Relaxed structures: Ga3AlN4

In Ga3AlN4, one N atom in 16 (site 3 of 4) was replaced by C, O or Si. All runs used one cell of 32 atoms, in which the atoms and the lattice relaxed.

O substituting for N (site 3 of 4) in Ga3AlN4 (Pm), 1 in 16, relaxed in PBE (Quantum ESPRESSO):
32
Lattice="-5.2263 0 -5.5553 5.2334 0 -5.5549 5.2298 -6.4171 0.0002" pbc="T T T"
N 3.253 -3.198 -10.19
Ga 0.001 0 -10.188
Ga 2.626 -4.81 -9.253
Ga 2.588 -1.655 -9.211
N 0.623 -1.603 -9.213
N 3.317 -4.814 -7.397
Al 5.233 -4.812 -7.398
N -1.913 -1.603 -7.397
Al 0.003 -1.606 -7.399
N 3.318 -1.606 -7.401
Ga -2.64 0 -6.554
N 0.616 -3.208 -6.53
Ga 2.608 -3.214 -6.487
N 5.846 -3.209 -6.53
N 0.616 0 -6.528
Ga 2.62 0 -6.498
Ga -0.001 -3.205 -4.638
N 3.249 -3.219 -4.635
Ga 5.228 -3.212 -4.638
O -1.982 0 -4.631
Ga 0.081 0 -4.631
N 3.247 0 -4.637
N 0.62 -4.814 -3.658
Ga 2.584 -4.762 -3.656
N 5.86 -4.81 -3.657
N 0.63 -1.607 -3.657
Ga 2.623 -1.607 -3.698
N 3.314 -4.811 -1.845
Al 5.231 -4.808 -1.849
Al 0.001 -1.609 -1.85
N 0.61 0 -0.973
Ga 2.604 -3.203 -0.932

Si substituting for N (site 3 of 4) in Ga3AlN4 (Pm), 1 in 16, spin-polarized, relaxed in PBE (Quantum ESPRESSO):
32
Lattice="-5.3059 0 -5.6438 5.3081 0 -5.6387 5.307 -6.4327 0.0026" pbc="T T T"
Ga 0.038 0 -10.369
N 3.3 -3.181 -10.346
Ga 2.72 -4.812 -9.423
N 0.54 -1.653 -9.333
Ga 2.497 -1.78 -9.202
N 3.358 -4.805 -7.581
N -1.949 -1.628 -7.584
Al 5.286 -4.837 -7.489
Al -0.021 -1.595 -7.492
N 3.359 -1.691 -7.448
Ga -2.795 0 -6.825
N 0.737 0 -6.685
N 0.613 -3.213 -6.61
N 5.92 -3.22 -6.608
Ga 2.718 0 -6.628
Ga 2.623 -3.281 -6.549
N 3.299 -3.252 -4.705
Ga 5.289 -3.263 -4.706
Ga -0.018 -3.17 -4.709
Si -1.974 0 -4.737
Ga 0.284 0 -4.711
N 3.328 0 -4.734
Ga 2.719 -1.621 -3.782
N 0.539 -4.78 -3.691
N 6.054 -4.781 -3.69
N 0.747 -1.652 -3.693
Ga 2.496 -4.653 -3.561
Al 5.284 -4.792 -1.907
Al -0.023 -1.641 -1.91
N 3.357 -4.742 -1.807
N 0.51 0 -1.065
Ga 2.622 -3.151 -0.907
